Ni2AlIn3O8 (R-3m)

This crystal was derived from NiAl2O4 (Fd-3m) by replacing 75% of the Al by In in an ordered pattern.

VASP relaxed the cell in r2SCAN, with PBE PAW potentials (O, Al, Ni, In_d), a 520 eV cutoff, Gaussian smearing of 0.1 eV. A copy was also relaxed with PBEsol (VASP) and the machine-learned potential CHGNet 0.3.0.

Computing times, on virtual CPUs of a shared Intel Xeon server
Method | k-points | One run
r2SCAN (VASP) | 7×7×7 | not given
PBEsol (VASP) | 7×7×7 | not given
HSE06 (VASP) | 4×4×4 | not given
CHGNet 0.3.0 | n/a | under 1 s on 1 CPU
PBEsol+DMFT (w2dynamics) | 6×6×6 | 17 min on 8 CPUs
One run is the wall time to compute the 14-atom cell from scratch, at fixed geometry with those k-points, plus any analysis of its bands, orbitals and charges, which differs between methods. DMFT's k-points and times are for primitive cells, which can have fewer atoms, and one run covers its bands and all the iterations of its loop.

r2SCAN often misses the gap of magnetic compounds like this one. The density of states is a broadened average over interpolated bands, and can be 20% or more from the value at the Fermi level itself. Bulk Ni2AlIn3O8 was computed with parallel spins. At its relaxed geometry under PBEsol, one antiparallel start ends within 15 meV per magnetic atom, so the true order is left open.

The crystal is trigonal, R-3m (No. 166, hexagonal axes), with a = 6.221 Å, c = 14.873 Å. Its sites are O 6c (0, 0, 0.2455), 18h (0.1493, 0.2987, 0.0764); Al 3a (0, 0, 0); In 9d (0, 1/2, 1/2); Ni 6c (0, 0, 0.3756).

Property | r2SCAN | PBEsol | CHGNet 0.3.0
Formation energy (eV/atom) | −1.717 | −1.475 | n/a
Spin moment per atom (μB) | 0.29 | 0.29 | n/a
Volume per atom (Å³) | 11.87 | 11.79 | 12.28
Bulk modulus (GPa) | n/a | n/a | 132
Density of states within 0.4 eV of E_F (states/eV per atom) | 0.35 | 0.44 | n/a

It has no band gap in r2SCAN, and the states at the Fermi level are mainly Ni d. Dynamical mean-field theory (PBEsol+DMFT in w2dynamics; U = 8.9 eV and J = 0.93 eV on Ni d; a static U of 8 eV on O p) describes the paramagnet at 600 K. Such results depend on U and J, and a gap is typically 0.6 eV off. The paramagnet is an insulator, whose gap is set by a wide band with few states. It has a gap of about 3.4 eV and unscreened d moments of up to 1.9 μB.

At 0 K, CHGNet 0.3.0 finds no imaginary vibration at the zone centre. Its r2SCAN energy of mixing from NiAl2O4 and NiIn2O4 in the Fd-3m structure is +37 meV/atom.